Relaxed structures: Pt2SSe3

In Pt2SSe3, every Pt atom was replaced by Ti, Ge or Sn. Each began in the structure of Pt2SSe3, and the atoms and the lattice relaxed within its symmetry.

Sn2SSe3 (P3m1), held on the lattice of Pt2SSe3, relaxed in PBE+D3(BJ):
{"group": "P3m1", "cell": {"a": 3.724, "c": 9.545}, "sites": [["S", "1a", 0, 0, 0.3459], ["Se", "1a", 0, 0, 0.8458], ["Se", "1c", "2/3", "1/3", 0.1648], ["Se", "1c", "2/3", "1/3", 0.6484], ["Sn", "1b", "1/3", "2/3", 0.006], ["Sn", "1b", "1/3", "2/3", 0.4892]]}
